Crystal record: ScNbZn4 (F-43m)

This crystal was built from TiNbZn4 (F-43m) by replacing Ti by Sc.

How was it computed?
We optimised the atoms and lattice with plane-wave r2SCAN in VASP, keeping the symmetry. For comparison we relaxed it with PBEsol (VASP) and the machine-learned potential PET-OMat-S.

Computing times, on virtual CPUs of a shared Intel Xeon server
Method | k-points | One run
r2SCAN (VASP) | 9×9×9 | not given
r2SCAN (GPAW) | 9×9×9 | 2.6 min on 4 CPUs
PBEsol (VASP) | 9×9×9 | not given
SCAN (VASP) | 9×9×9 | not given
TASK (VASP) | 9×9×9 | not given
PET-OMat-S | n/a | under 1 s on 1 CPU
PBEsol+DMFT (w2dynamics) | 14×14×14 | not given
One run is the wall time to compute the 6-atom cell from scratch, at fixed geometry with those k-points, plus any analysis of its bands, orbitals and charges, which differs between methods. DMFT's k-points and times are for primitive cells, which can have fewer atoms, and one run covers its bands and all the iterations of its loop.

The density of states is a broadened average over interpolated bands, and can be 20% or more from the value at the Fermi level itself.

Where are the atoms?
The crystal is cubic, F-43m (No. 216), with a = 7.218 Å. Its sites are Sc 4a (0, 0, 0); Zn 16e (0.124, 0.124, 0.624); Nb 4c (1/4, 1/4, 1/4).

What does the calculation predict?
Property | r2SCAN | PBEsol | PET-OMat-S
Formation energy (eV/atom) | −0.185 | −0.169 | −0.185
Volume per atom (Å³) | 15.67 | 15.32 | 16.15
Bulk modulus (GPa) | n/a | n/a | 99
Density of states at E_F (states/eV per atom) | 1.42 | 1.45 | n/a

It has no band gap in r2SCAN, and the states at the Fermi level are mainly Nb d and Sc d. Dynamical mean-field theory (PBEsol+DMFT in w2dynamics; U = 3 eV and J = 0.48 eV on Nb d) describes the paramagnet at 600 K. Such results depend on U and J. The paramagnet is a metal whose quasiparticles are damped, so its mass enhancement is rough. It has a mass enhancement of 1.4 and unscreened d moments of up to 1.1 μB.

What is known of its stability?
At 0 K, PET-OMat-S finds no imaginary vibration in a supercell of 48 atoms.